Computed properties of CaPb2Ti3O9 (P4mm)

The starting structure is that of PbTiO3 (P4mm), with 1/3 of the Pb replaced by Ca in one ordered arrangement.

PBEsol: plane-wave DFT (VASP), gave the structure
HSE06: hybrid DFT (VASP), at the PBEsol geometry
MACE-MPA-0+D3(BJ): machine-learned potential, relaxed for itself

Computing times, on virtual CPUs of a shared server
Method | k-points | One run
PBEsol (VASP) | 6×6×2 | 4.8 min on 1 CPU
HSE06 (VASP) | 4×4×1 | 7.6 min on 8 CPUs
MACE-MPA-0+D3(BJ) | n/a | under 1 s on 1 CPU
One run is the wall time to compute the 15-atom cell from scratch, at fixed geometry with those k-points, plus any analysis of its bands, orbitals and charges, which differs between methods.

Spin-orbit coupling is left out of the properties listed below, though the crystal holds Pb.

Band gap (eV): PBEsol gives 1.78, HSE06 gives 3.02
Formation energy (eV/atom): PBEsol gives −2.685, MACE-MPA-0+D3(BJ) gives −2.786
Volume per atom (Å³): PBEsol gives 12.20, MACE-MPA-0+D3(BJ) gives 12.40
Bulk modulus (GPa): MACE-MPA-0+D3(BJ) gives 95
Harmonic-mean electron mass (m_e): PBEsol gives 0.725

In PBEsol the gap is indirect; the valence edge is mainly O p and Pb s; the conduction edge is mainly Ti d. mBJ in the program VASP has no result, as it failed a test of convergence.

At 0 K, MACE-MPA-0+D3(BJ) finds it unstable, with imaginary vibration in a supercell of 60 atoms (down to 107i cm⁻¹).

The crystal is tetragonal, P4mm (No. 99), with a = 3.861 Å, c = 12.276 Å. Its sites are O 2c (0, 1/2, 0.1720), 1b (1/2, 1/2, 0.3387), 2c (0, 1/2, 0.4929), 1b (1/2, 1/2, 2/3), 2c (0, 1/2, 0.8331), 1b (1/2, 1/2, 0.0041); Ca 1a (0, 0, 0.3775); Ti 1b (1/2, 1/2, 0.1946), 1b (1/2, 1/2, 0.5194), 1b (1/2, 1/2, 0.8574); Pb 1a (0, 0, 0.0368), 1a (0, 0, 0.6991).